Relaxed structures: La2Zr2O7

In La2Zr2O7, every O atom was replaced by S or Se. Each began in the structure of La2Zr2O7, and the atoms and the lattice relaxed within its symmetry.

La2Zr2S7 (Fd-3m), relaxed in PBEsol (VASP):
{"group": "Fd-3m", "origin": 2, "cell": {"a": 12.841}, "sites": [["La", "16c", 0, 0, 0], ["S", "8a", 0.125, 0.125, 0.125], ["S", "48f", 0.0873, 0.375, 0.875], ["Zr", "16d", 0, 0, 0.5]]}

La2Zr2Se7 (Fd-3m), relaxed in PBEsol (VASP):
{"group": "Fd-3m", "origin": 2, "cell": {"a": 13.444}, "sites": [["La", "16c", 0, 0, 0], ["Se", "8a", 0.125, 0.125, 0.125], ["Se", "48f", 0.0878, 0.375, 0.875], ["Zr", "16d", 0, 0, 0.5]]}

La2Zr2Se7 (Fd-3m), relaxed in r2SCAN (VASP):
{"group": "Fd-3m", "origin": 2, "cell": {"a": 13.604}, "sites": [["La", "16c", 0, 0, 0], ["Se", "8a", 0.125, 0.125, 0.125], ["Se", "48f", 0.0858, 0.375, 0.875], ["Zr", "16d", 0, 0, 0.5]]}
